Crystal record: PdPt3Al8 (Pm-3m)

This crystal was built from PdAl2 (Fm-3m) by replacing 75% of the Pd by Pt in an ordered pattern.

How was it computed?
Structure relaxed by r2SCAN in the program VASP. Relaxed separately: PBEsol (VASP).

Computing times, on virtual CPUs of a shared Intel Xeon server
Method | k-points | One run
r2SCAN (VASP) | 5×5×5 | 94 s on 1 CPU
PBEsol (VASP) | 5×5×5 | 32 s on 1 CPU
SCAN+rVV10 (VASP) | 5×5×5 | 1.8 min on 1 CPU
HSE06 (VASP) | 6×6×6 | 6.7 min on 16 CPUs
One run is the wall time to compute the 12-atom cell from scratch, at fixed geometry with those k-points, plus any analysis of its bands, orbitals and charges, which differs between methods. HSE06 (VASP) takes its exact exchange from every second k-point along each axis.

r2SCAN: This metal's shear constants change too much with the k-mesh or smearing to give. The thermal expansion is from quasi-harmonic theory to first order, for the perfect crystal. Against 74 measured crystals, r2SCAN's mean coefficient was typically 10% off, and one time in ten 30% or more. PBEsol's was no worse, at 9% and 21%. The phonons were computed in supercells, with k-meshes of their own and a smearing of 0.3 eV. The learned potential's expansion is only a rough guide: typically 10% off PBEsol's, and at times a third or more. A metal's electrons add a small part, which the learned potential leaves out. The heat capacity is that of harmonic phonons and any free electrons at the static lattice, with the work of expansion. Against 65 measured crystals, the heat capacity in r2SCAN or PBEsol was typically 1.5% off, and one time in ten 5% or more.

Where are the atoms?
{"space_group": "Pm-3m (No. 221)", "abc_angstrom": [5.899, 5.899, 5.899], "angles": [90, 90, 90], "sites": [["Al", "8g", 0.2495, 0.2495, 0.2495], ["Pt", "3d", 0, 0, 0.5], ["Pd", "1b", 0.5, 0.5, 0.5]]}

What is known of its stability?
At 0 K, r2SCAN finds no imaginary vibration at the zone centre.

What does the calculation predict?
Formation energy (eV/atom): r2SCAN gives −0.902, PBEsol gives −0.818
Volume per atom (Å³): r2SCAN gives 17.10, PBEsol gives 17.05
Mean linear thermal expansion coefficient at 300 K (10⁻⁶/K): r2SCAN gives 8.30, PBEsol gives 8.41
Heat capacity at constant pressure at 300 K (J/(K·mol of atoms)): r2SCAN gives 23.2, PBEsol gives 23.2

It has no band gap in r2SCAN, and the states at the Fermi level are mainly Pt p, Al p and Pt d. It has none in HSE06 either.